Relaxed structures: In2GaAlAs4

Biaxial strain was applied to In2GaAlAs4 in the (001) plane. Positive strain is tensile. Indices refer to the conventional cell of the ordered crystal (Pm). On the hexagonal axes of the simpler crystal in which Al and Ga aren't told apart, (001) is of the type {10-10}. The atoms and the rest of the lattice relaxed, so that the only stress is the imposed one.

In2GaAlAs4 (Pm), relaxed in PBE (GPAW):
{"group": "Pm", "cell": {"a": 6.934, "b": 4.208, "c": 7.273, "beta": 90.01}, "sites": [["Al", "1a", 0.0008, 0, 0.1669], ["As", "1a", 0.1128, 0, 0.8347], ["As", "1a", 0.6426, 0, 0.1674], ["As", "1b", 0.1119, 0.5, 0.3311], ["As", "1b", 0.6396, 0.5, 0.6667], ["Ga", "1b", 0.0006, 0.5, 0.6664], ["In", "1a", 0.4983, 0, 0.8341], ["In", "1b", 0.4975, 0.5, 0.3327]]}

In2GaAlAs4 (Pm), -1% biaxial strain in the (001) plane, relaxed in PBE (GPAW):
{"group": "Pm", "cell": {"a": 6.865, "b": 4.166, "c": 7.323, "beta": 90.04}, "sites": [["Al", "1a", 0.0017, 0, 0.1675], ["As", "1a", 0.1121, 0, 0.8367], ["As", "1a", 0.6421, 0, 0.1648], ["As", "1b", 0.1112, 0.5, 0.3335], ["As", "1b", 0.639, 0.5, 0.6641], ["Ga", "1b", 0.0011, 0.5, 0.667], ["In", "1a", 0.4988, 0, 0.8339], ["In", "1b", 0.498, 0.5, 0.3325]]}

In2GaAlAs4 (Pm), +1% biaxial strain in the (001) plane, relaxed in PBE (GPAW):
{"group": "Pm", "cell": {"a": 7.004, "b": 4.25, "c": 7.223, "beta": 90.03}, "sites": [["Al", "1a", 0.9999, 0, 0.8335], ["As", "1a", 0.1134, 0, 0.1672], ["As", "1a", 0.643, 0, 0.8302], ["As", "1b", 0.1126, 0.5, 0.6709], ["As", "1b", 0.64, 0.5, 0.3309], ["Ga", "1b", 0.9999, 0.5, 0.3341], ["In", "1a", 0.4979, 0, 0.166], ["In", "1b", 0.4972, 0.5, 0.6672]]}

In2GaAlAs4 (Pm), +2% biaxial strain in the (001) plane, relaxed in PBE (GPAW):
{"group": "Pm", "cell": {"a": 7.073, "b": 4.292, "c": 7.179, "beta": 90.06}, "sites": [["Al", "1a", 0.9991, 0, 0.834], ["As", "1a", 0.114, 0, 0.1689], ["As", "1a", 0.6433, 0, 0.8279], ["As", "1b", 0.1131, 0.5, 0.673], ["As", "1b", 0.6404, 0.5, 0.3286], ["Ga", "1b", 0.9994, 0.5, 0.3347], ["In", "1a", 0.4977, 0, 0.1658], ["In", "1b", 0.497, 0.5, 0.667]]}

In2GaAlAs4 (Pm), +2% biaxial strain in the (001) plane, other dimensions held, relaxed in PBE (GPAW):
{"group": "Pm", "cell": {"a": 7.073, "b": 4.292, "c": 7.273, "beta": 90.01}, "sites": [["Al", "1a", 0.9994, 0, 0.1664], ["As", "1a", 0.1137, 0, 0.8328], ["As", "1a", 0.6427, 0, 0.1701], ["As", "1b", 0.1128, 0.5, 0.3288], ["As", "1b", 0.6397, 0.5, 0.6694], ["Ga", "1b", 0.9995, 0.5, 0.6658], ["In", "1a", 0.4984, 0, 0.834], ["In", "1b", 0.4977, 0.5, 0.3327]]}
